Relaxed structures: Hf3Ta2S2Se8

In Hf3Ta2S2Se8, one Se atom in 16 (site 1 of 8) was replaced by Br or I. All runs used one cell of 30 atoms, in which the atoms and the lattice relaxed.

Hf3Ta2S2Se8 (P1), relaxed in r2SCAN+D3(BJ):
30
Lattice="-0.0001 7.2168 -0.0003 1.8495 0.0004 -8.6596 -11.2001 -1.804 -0.0152" pbc="T T T"
Ta 1.695 0.001 -8.555
Ta 1.695 3.609 -8.555
Se -7.759 0.001 -7.818
Se -7.759 3.609 -7.818
S -2.272 0 -7.636
S -2.272 3.609 -7.636
Ta -0.632 1.804 -7.011
Ta -0.632 5.413 -7.011
S 0.908 0 -6.254
S 0.908 3.609 -6.254
Se -5.062 1.804 -6.005
Se -5.062 5.413 -6.005
Hf -3.253 0 -5.325
Hf -3.253 3.609 -5.325
Se -1.496 1.804 -4.522
Se -1.496 5.413 -4.522
Se -7.787 0 -4.18
Se -7.788 3.609 -4.181
Hf -5.983 1.804 -3.49
Hf -5.983 5.413 -3.49
Se -4.192 0 -2.787
Se -4.192 3.609 -2.787
Se -10.439 1.805 -2.392
Se -10.439 5.413 -2.392
Hf -8.67 0 -1.638
Hf -8.67 3.608 -1.638
Se -6.857 1.805 -0.961
Se -6.857 5.413 -0.961
Se -1.806 1.804 -0.812
Se -1.806 5.413 -0.812

Hf3Ta2S2Se8 (P1), relaxed in rVV10:
30
Lattice="-0.0001 7.3052 -0.0004 1.9104 0.0005 -8.7108 -11.297 -1.8261 0.0428" pbc="T T T"
Ta 1.752 0.001 -8.595
Ta 1.752 3.654 -8.595
Se -7.765 0.001 -7.784
Se -7.765 3.653 -7.784
S -2.264 0 -7.683
S -2.264 3.653 -7.683
Ta -0.597 1.826 -7.046
Ta -0.597 5.479 -7.046
S 0.958 0 -6.264
S 0.958 3.653 -6.264
Se -5.097 1.826 -6.033
Se -5.097 5.479 -6.033
Hf -3.253 3.653 -5.35
Hf -3.253 0 -5.35
Se -1.477 1.827 -4.515
Se -1.477 5.479 -4.515
Se -7.853 0 -4.18
Se -7.853 3.653 -4.18
Hf -6.02 1.827 -3.475
Hf -6.02 5.479 -3.476
Se -4.2 0 -2.762
Se -4.2 3.653 -2.762
Se -10.526 1.827 -2.369
Se -10.526 5.479 -2.37
Hf -8.735 0 -1.59
Hf -8.735 3.653 -1.59
Se -6.889 1.827 -0.905
Se -6.889 5.479 -0.905
Se -1.831 1.826 -0.837
Se -1.831 5.479 -0.837

Hf3Ta2S2Se8 (P1), relaxed in HSE06+D3(BJ):
30
Lattice="0 7.1024 -0.0003 1.9062 0.0004 -8.4077 -10.946 -1.7756 0.1128" pbc="T T T"
Ta 1.753 0.001 -8.294
Ta 1.753 3.552 -8.294
Se -7.457 0.001 -7.404
S -2.165 0 -7.447
Se -7.457 3.552 -7.404
S -2.165 3.552 -7.447
Ta -0.523 1.776 -6.8
Ta -0.523 5.327 -6.8
S 0.99 0 -5.992
S 0.99 3.552 -5.992
Se -4.934 1.776 -5.82
Se -4.934 5.327 -5.82
Hf -3.118 0 -5.14
Hf -3.118 3.551 -5.14
Se -1.376 1.776 -4.317
Se -1.376 5.327 -4.317
Se -7.619 0 -4.011
Se -7.619 3.551 -4.011
Hf -5.816 1.775 -3.309
Hf -5.816 5.327 -3.31
Se -4.023 0 -2.6
Se -4.023 3.551 -2.6
Se -10.209 1.776 -2.251
Se -10.209 5.327 -2.251
Hf -8.457 0.001 -1.463
Hf -8.457 3.552 -1.463
Se -6.637 1.776 -0.785
Se -1.781 1.776 -0.84
Se -6.637 5.327 -0.785
Se -1.781 5.327 -0.841

Br substituting for Se (site 1 of 8) in Hf3Ta2S2Se8 (P1), 1 in 16, relaxed in r2SCAN+D3(BJ):
30
Lattice="0.0102 7.2365 0.0092 1.8439 -0.0083 -8.7068 -11.2431 -1.8247 -0.0334" pbc="T T T"
Ta 1.667 3.791 -8.548
Ta 1.577 7.086 -8.525
Se -7.747 3.606 -7.877
Se -7.892 -0.011 -7.806
S -2.345 -0.02 -7.699
S -2.259 3.589 -7.723
Ta -0.692 1.66 -7.1
Ta -0.526 5.53 -7.115
S 0.834 3.599 -6.322
S 0.92 0.035 -6.202
Se -5.083 1.797 -6.013
Se -5.083 5.413 -6.021
Hf -3.187 3.61 -5.475
Hf -3.263 -0.038 -5.359
Se -1.522 1.786 -4.584
Se -1.504 5.416 -4.582
Br -7.821 -0.009 -4.22
Se -7.762 3.612 -4.211
Hf -5.921 1.851 -3.502
Hf -5.917 5.357 -3.49
Se -4.224 -0.015 -2.81
Se -4.171 3.599 -2.813
Se -10.453 1.798 -2.391
Se -10.458 5.419 -2.384
Hf -8.695 3.619 -1.676
Hf -8.838 -0.019 -1.444
Se -6.905 1.764 -1.028
Se -6.889 5.441 -1.012
Se -1.833 5.407 -0.922
Se -1.751 1.815 -0.778

Br substituting for Se (site 1 of 8) in Hf3Ta2S2Se8 (P1), 1 in 16, relaxed in rVV10:
30
Lattice="0.0095 7.3227 0.0065 1.9089 -0.0053 -8.7571 -11.3371 -1.8453 0.0311" pbc="T T T"
Ta 1.724 3.836 -8.586
Ta 1.648 7.182 -8.577
Se -7.891 -0.005 -7.763
S -2.249 3.633 -7.776
Se -7.75 3.655 -7.835
S -2.33 -0.021 -7.747
Ta -0.646 1.684 -7.135
Ta -0.505 5.586 -7.137
S 0.891 3.646 -6.328
S 0.971 0.027 -6.219
Se -5.113 1.82 -6.041
Se -5.112 5.479 -6.048
Hf -3.182 3.653 -5.506
Hf -3.258 -0.033 -5.385
Se -1.499 1.812 -4.575
Se -1.483 5.48 -4.57
Br -7.885 -0.007 -4.213
Se -7.826 3.657 -4.206
Hf -5.951 1.878 -3.487
Hf -5.946 5.419 -3.475
Se -4.23 -0.011 -2.785
Se -4.176 3.644 -2.784
Se -10.539 1.821 -2.363
Se -10.542 5.487 -2.36
Hf -8.76 3.661 -1.622
Hf -8.9 -0.015 -1.387
Se -6.935 1.788 -0.969
Se -6.922 5.509 -0.955
Se -1.859 5.479 -0.937
Se -1.777 1.837 -0.806

Br substituting for Se (site 1 of 8) in Hf3Ta2S2Se8 (P1), 1 in 16, relaxed in HSE06+D3(BJ):
30
Lattice="0.0057 7.1238 0.003 1.893 -0.0022 -8.4553 -10.9918 -1.7898 0.0855" pbc="T T T"
Ta 1.715 3.717 -8.307
Ta 1.657 6.992 -8.29
S -2.235 -0.008 -7.511
S -2.172 3.545 -7.532
Se -7.458 3.555 -7.481
Se -7.588 -0.002 -7.414
Ta -0.601 1.674 -6.871
Ta -0.447 5.414 -6.894
S 0.925 3.541 -6.062
S 0.989 0.03 -5.977
Se -4.962 1.774 -5.839
Se -4.965 5.336 -5.85
Hf -3.076 3.564 -5.273
Hf -3.135 -0.032 -5.187
Se -1.405 1.767 -4.374
Se -1.396 5.338 -4.373
Se -7.604 3.562 -4.056
Br -7.657 -0.003 -4.035
Hf -5.765 1.824 -3.334
Hf -5.764 5.287 -3.322
Se -4.059 -0.004 -2.629
Se -4.012 3.551 -2.635
Se -10.234 1.776 -2.272
Se -10.238 5.342 -2.268
Hf -8.486 3.567 -1.516
Hf -8.619 -0.009 -1.307
Se -6.691 1.748 -0.855
Se -1.802 5.335 -0.935
Se -1.745 1.787 -0.801
Se -6.678 5.361 -0.843

I substituting for Se (site 1 of 8) in Hf3Ta2S2Se8 (P1), 1 in 16, relaxed in r2SCAN+D3(BJ):
30
Lattice="0.0225 7.2626 0.0242 1.833 -0.023 -8.8112 -11.2546 -1.8499 -0.052" pbc="T T T"
Ta 1.667 3.798 -8.641
Ta 1.561 7.09 -8.609
Se -7.76 3.585 -7.985
Se -7.923 -0.046 -7.949
S -2.375 -0.035 -7.773
S -2.267 3.582 -7.793
Ta -0.7 1.628 -7.196
Ta -0.544 5.548 -7.202
S 0.811 3.596 -6.429
S 0.906 0.005 -6.296
Se -5.07 1.799 -6.053
Se -5.065 5.414 -6.055
Hf -3.167 3.605 -5.538
Hf -3.263 -0.054 -5.417
Se -1.507 1.767 -4.662
Se -1.484 5.419 -4.651
I -7.965 -0.012 -4.42
Se -7.749 3.614 -4.217
Hf -5.892 1.856 -3.525
Hf -5.886 5.35 -3.511
Se -4.216 -0.034 -2.861
Se -4.133 3.597 -2.852
Se -10.472 1.806 -2.39
Se -10.47 5.411 -2.375
Hf -8.69 3.618 -1.685
Hf -8.849 -0.037 -1.482
Se -6.907 1.745 -1.06
Se -6.885 5.448 -1.036
Se -1.842 5.422 -0.901
Se -1.751 1.823 -0.768

I substituting for Se (site 1 of 8) in Hf3Ta2S2Se8 (P1), 1 in 16, relaxed in rVV10:
30
Lattice="0.0192 7.3464 0.0165 1.9028 -0.0148 -8.8588 -11.33 -1.8661 0.023" pbc="T T T"
Ta 1.724 3.848 -8.68
Ta 1.638 7.192 -8.662
Se -7.896 -0.03 -7.895
Se -7.742 3.641 -7.932
S -2.35 -0.03 -7.821
S -2.252 3.63 -7.848
Ta -0.65 1.659 -7.229
Ta -0.516 5.599 -7.226
S 0.874 3.645 -6.432
S 0.961 -0.001 -6.312
Se -5.094 1.824 -6.077
Se -5.088 5.481 -6.082
Hf -3.158 3.651 -5.568
Hf -3.249 -0.046 -5.442
Se -1.475 1.797 -4.652
Se -1.458 5.485 -4.64
I -8.013 -0.007 -4.396
Se -7.801 3.662 -4.206
Hf -5.909 1.889 -3.502
Hf -5.904 5.415 -3.49
Se -4.206 -0.025 -2.832
Se -4.123 3.646 -2.821
Se -10.543 1.832 -2.353
Se -10.541 5.481 -2.345
Hf -8.741 3.664 -1.621
Hf -8.895 -0.029 -1.415
Se -6.921 1.774 -0.992
Se -6.901 5.519 -0.972
Se -1.865 5.497 -0.922
Se -1.781 1.844 -0.798

I substituting for Se (site 1 of 8) in Hf3Ta2S2Se8 (P1), 1 in 16, relaxed in HSE06+D3(BJ):
30
Lattice="0.0153 7.1471 0.0172 1.8886 -0.017 -8.5413 -11.0048 -1.8105 0.0739" pbc="T T T"
Ta 1.726 3.718 -8.384
Ta 1.633 7.001 -8.351
S -2.271 -0.021 -7.573
Se -7.473 3.536 -7.557
S -2.175 3.537 -7.595
Se -7.614 -0.032 -7.533
Ta -0.596 1.627 -6.959
Ta -0.477 5.453 -6.972
S 0.893 3.545 -6.165
S 0.976 -0.001 -6.041
Se -4.953 1.775 -5.869
Se -4.952 5.337 -5.872
Hf -3.054 3.557 -5.334
Hf -3.138 -0.043 -5.228
Se -1.393 1.751 -4.441
Se -1.377 5.342 -4.433
I -7.787 -0.004 -4.211
Se -7.591 3.563 -4.048
Hf -5.734 1.832 -3.341
Hf -5.731 5.278 -3.331
Se -4.045 -0.022 -2.665
Se -3.972 3.55 -2.666
Se -10.248 1.783 -2.26
Se -10.247 5.332 -2.248
Hf -8.482 3.569 -1.506
Hf -8.62 -0.029 -1.335
Se -6.689 1.731 -0.871
Se -1.812 5.342 -0.918
Se -1.737 1.792 -0.803
Se -6.671 5.367 -0.85
